Computed properties of BaMoAsO6 (P312)

This crystal was derived from BaMoSbO6 (P312) by replacing Sb by As.

r2SCAN: meta-GGA DFT (our DFT code), gave the structure
HSE06: hybrid DFT (our DFT code), relaxed for itself
PBEsol: plane-wave DFT (our DFT code), relaxed for itself
PBEsol+U+SOC: plane-wave DFT (VASP; U = 4.38 eV on Mo d), at the r2SCAN geometry

Computing times, on virtual CPUs of a shared AMD EPYC server
Method | k-points | One run
r2SCAN (our DFT code) | 7×7×6 | 1.8 min on 1 CPU
PBEsol (our DFT code) | 7×7×6 | 77 s on 1 CPU
PBEsol+U+SOC (VASP) | 7×7×6 | not given
r2SCAN (our DFT code, second run) | 7×7×6 | 58 s on 1 CPU
rMS-RPBEl (VASP) | 7×7×6 | not given
HSE06 (our DFT code) | 7×7×6 | 89 s on 8 CPUs
PBEsol+DMFT (w2dynamics) | 8×8×6 | not given
One run is the wall time to compute the 9-atom cell from scratch, at fixed geometry with those k-points, plus any analysis of its bands, orbitals and charges, which differs between methods. DMFT's k-points and times are for primitive cells, which can have fewer atoms, and one run covers its bands and all the iterations of its loop.

The density of states is a broadened average over interpolated bands, and can be 20% or more from the value at the Fermi level itself. The spins were started parallel, and another order may lie lower.

Band gap (eV): r2SCAN gives 0.33, HSE06 gives 1.61, PBEsol gives 0.00, PBEsol+U+SOC gives 1.35
Formation energy (eV/atom): r2SCAN gives −2.159, HSE06 gives −2.026
Spin moment per atom (μB): r2SCAN gives 0.11, HSE06 gives 0.11, PBEsol gives 0.01, PBEsol+U+SOC gives 0.11
Volume per atom (Å³): r2SCAN gives 14.52, HSE06 gives 14.42
Density of states at E_F (states/eV per atom): PBEsol gives 0.24
Highest phonon at Γ (cm⁻¹): r2SCAN gives 737, HSE06 gives 760

In r2SCAN the valence edge is mainly Mo d and O p. Dynamical mean-field theory (PBEsol+DMFT in w2dynamics; U = 3.7 eV and J = 0.53 eV on Mo d; a static U of 2 eV on As p and 8 eV on O p) describes the paramagnet at 600 K. Such results depend on U and J, and some true Mott insulators stay metals. The paramagnet is a bad metal, in which d electrons of Mo scatter too strongly to form quasiparticles, so it has no mass enhancement. It has unscreened d moments of up to 0.8 μB.

At 0 K, r2SCAN finds no imaginary vibration at the zone centre, though the machine-learned potential SevenNet-l3i5 finds it unstable against strain.

data_BaMoAsO6
_symmetry_space_group_name_H-M 'P312'
_symmetry_Int_Tables_number 149
_cell_length_a 5.158
_cell_length_b 5.158
_cell_length_c 5.673
_cell_angle_alpha 90
_cell_angle_beta 90
_cell_angle_gamma 120
loop_
_atom_site_label
_atom_site_fract_x
_atom_site_fract_y
_atom_site_fract_z
O1 0.6052 0.016 0.3101
Mo1 0.3333 0.6667 0.5
As1 0.6667 0.3333 0.5
Ba1 0 0 0